Monoclinic MgSnC2N4 from first principles

The starting structure is that of SnCN2 (R-3m), with half of the Sn replaced by Mg in one ordered arrangement.

PBE: plane-wave DFT (VASP), gave the structure
HSE06@PBE: hybrid DFT (GPAW), at the PBE geometry
PET-OMAD-S: machine-learned potential, relaxed for itself

Computing times, on virtual CPUs of a shared server
Method | k-points | One run
PBE (VASP) | 8×8×4 | not given
HSE06@PBE (GPAW) | 4×4×2 | 2.7 min on 2 CPUs
PET-OMAD-S | n/a | under 1 s on 1 CPU
One run is the wall time to compute the 8-atom cell from scratch, at fixed geometry with those k-points, plus any analysis of its bands, orbitals and charges, which differs between methods.

A machine-learned potential finds that this structure, once disturbed, distorts and gains at least 24 meV per atom. The formation energy's elemental references include diamond-cubic C.

The crystal is monoclinic (C2/m). Its primitive cell in POSCAR format:
MgSnC2N4
1.0
4.9837 -1.7465 0.0597
4.9837 1.7465 0.0597
-1.3332 0 6.2718
C N Mg Sn
2 4 1 1
Direct
0.2439 0.2439 0.7093
0.7561 0.7561 0.2907
0.1174 0.1174 0.6806
0.3703 0.3703 0.7409
0.6297 0.6297 0.2591
0.8826 0.8826 0.3194
0.5 0.5 0.5
0 0 0

Mg has 6 N at 2.20 to 2.29 Å; Sn has 6 N at 2.55 to 2.58 Å.

Property | Method and value
Band gap (eV) | PBE gives 0.52, HSE06@PBE gives 1.05
Formation energy (eV/atom) | PBE gives −0.221, PET-OMAD-S gives −0.240
Volume per atom (Å³) | PBE gives 13.68, PET-OMAD-S gives 13.17
Bulk modulus (GPa) | PET-OMAD-S gives 79
Harmonic-mean electron mass (m_e) | PBE gives 0.346
Harmonic-mean hole mass (m_e) | PBE gives 0.36

In PBE the gap is indirect; the valence edge is mainly N p and Sn s; the conduction edge is mainly Sn p.

At 0 K, PET-OMAD-S finds it unstable, with imaginary vibration in a supercell of 64 atoms (down to 121i cm⁻¹).